Relaxed structures: La2Rh4AuAs3

One point defect at a time was put into La2Rh4AuAs3: La-on-Rh antisite (site 2 of 3); Rh interstitial. The perfect cell has 30 atoms. Its lattice was held, and the atoms relaxed.

La2Rh4AuAs3 (P-4m2), relaxed in r2SCAN:
{"group": "P-4m2", "cell": {"a": 4.242, "c": 10.514}, "sites": [["As", "1d", 0, 0, 0.5], ["As", "2g", 0, 0.5, 0.1289], ["Au", "1c", 0.5, 0.5, 0.5], ["La", "2g", 0, 0.5, 0.7425], ["Rh", "1a", 0, 0, 0], ["Rh", "1b", 0.5, 0.5, 0], ["Rh", "2g", 0, 0.5, 0.3536]]}

La2Rh4AuAs3 (P-4m2), relaxed in PBEsol:
{"group": "P-4m2", "cell": {"a": 4.188, "c": 10.511}, "sites": [["As", "1d", 0, 0, 0.5], ["As", "2g", 0, 0.5, 0.1288], ["Au", "1c", 0.5, 0.5, 0.5], ["La", "2g", 0, 0.5, 0.7426], ["Rh", "1a", 0, 0, 0], ["Rh", "1b", 0.5, 0.5, 0], ["Rh", "2g", 0, 0.5, 0.3526]]}

A neutral La-on-Rh antisite (site 2 of 3) in La2Rh4AuAs3 (P-4m2), 30-atom cell, relaxed in r2SCAN:
{"group": "C222", "cell": {"a": 6.0, "b": 17.999, "c": 10.514}, "sites": [["As", "2d", 0, 0, 0.5], ["As", "4h", 0, 0.3311, 0.5], ["As", "4k", 0.25, 0.25, 0.1021], ["As", "8l", 0.2174, 0.0871, 0.8409], ["Au", "2c", 0, 0.5, 0.5], ["Au", "4h", 0, 0.1916, 0.5], ["La", "2b", 0, 0.5, 0], ["La", "4k", 0.25, 0.25, 0.7602], ["La", "8l", 0.2431, 0.4089, 0.2726], ["Rh", "2a", 0, 0, 0], ["Rh", "4g", 0, 0.157, 0], ["Rh", "4g", 0, 0.3374, 0], ["Rh", "4k", 0.25, 0.25, 0.3203], ["Rh", "8l", 0.2289, 0.0884, 0.616]]}

A neutral La-on-Rh antisite (site 2 of 3) in La2Rh4AuAs3 (P-4m2), 30-atom cell, relaxed in PBEsol:
{"group": "C222", "cell": {"a": 5.923, "b": 17.769, "c": 10.511}, "sites": [["As", "2d", 0, 0, 0.5], ["As", "4h", 0, 0.3311, 0.5], ["As", "4k", 0.25, 0.25, 0.1042], ["As", "8l", 0.2172, 0.0877, 0.8422], ["Au", "2c", 0, 0.5, 0.5], ["Au", "4h", 0, 0.1903, 0.5], ["La", "2b", 0, 0.5, 0], ["La", "4k", 0.25, 0.25, 0.7595], ["La", "8l", 0.2412, 0.4098, 0.2717], ["Rh", "2a", 0, 0, 0], ["Rh", "4g", 0, 0.1575, 0], ["Rh", "4g", 0, 0.3383, 0], ["Rh", "4k", 0.25, 0.25, 0.3223], ["Rh", "8l", 0.2295, 0.0882, 0.6189]]}

A neutral Rh interstitial in La2Rh4AuAs3 (P-4m2), 30-atom cell, relaxed in r2SCAN:
31
Lattice="4.2423 4.2423 0 -8.4846 4.2423 0 0 0 10.5139" pbc="T T T"
Rh 1.798 2.293 0.033
Rh -4.084 4.026 0.003
Rh -2.187 6.313 0.042
Rh 4.172 4.23 0.171
As -6.305 4.31 1.188
As 2.001 4.398 1.228
As -2.081 4.122 1.438
La -4.189 6.227 2.427
La -0.079 6.347 2.648
La 0.232 2.421 2.712
Rh 3.375 4.424 3.241
Rh -6.351 4.283 3.536
Rh -1.87 4.181 3.874
As -4.1 4.154 4.826
Au 2.128 2.83 5.024
Au -2.244 1.723 5.097
Au -2.58 6.372 5.233
As -8.334 4.318 5.509
As -0.047 4.403 5.456
Rh -5.992 4.703 6.099
Rh 0.005 2.241 6.63
Rh -4.467 2.389 6.581
Rh -4.515 6.602 7.123
La -2.328 4.308 7.675
La 2.123 4.292 7.947
La -6.604 4.161 8.417
As -0.118 2.313 9.012
As -0.051 6.359 8.993
As -4.445 6.254 9.463
Rh -2.093 2.123 10.392
Rh -0.161 4.392 10.433

A neutral Rh interstitial in La2Rh4AuAs3 (P-4m2), 30-atom cell, relaxed in PBEsol:
31
Lattice="4.1883 4.1883 0 -8.3765 4.1883 0 0 0 10.5109" pbc="T T T"
Rh 1.812 2.259 0.035
Rh -4.063 3.994 0.008
Rh -2.159 6.234 0.05
Rh 4.11 4.204 0.163
As -6.241 4.248 1.226
As 1.956 4.358 1.231
As -2.063 4.075 1.437
La -4.13 6.143 2.432
La 0.241 2.411 2.693
La -0.074 6.273 2.659
Rh 3.315 4.373 3.216
Rh -6.296 4.266 3.569
Rh -1.848 4.109 3.85
As -4.052 4.116 4.839
Au 2.11 2.763 5.002
Au -2.2 1.699 5.102
Au -2.526 6.279 5.213
As -0.038 4.33 5.443
As -8.259 4.257 5.483
Rh -5.94 4.611 6.131
Rh 0.027 2.196 6.646
Rh -4.4 2.351 6.585
Rh -4.434 6.498 7.093
La -2.288 4.255 7.675
La 2.092 4.237 7.935
La -6.513 4.114 8.447
As -0.107 2.268 9.018
As -0.051 6.28 8.983
As -4.375 6.191 9.432
Rh -2.086 2.115 10.381
Rh -0.156 4.328 10.427
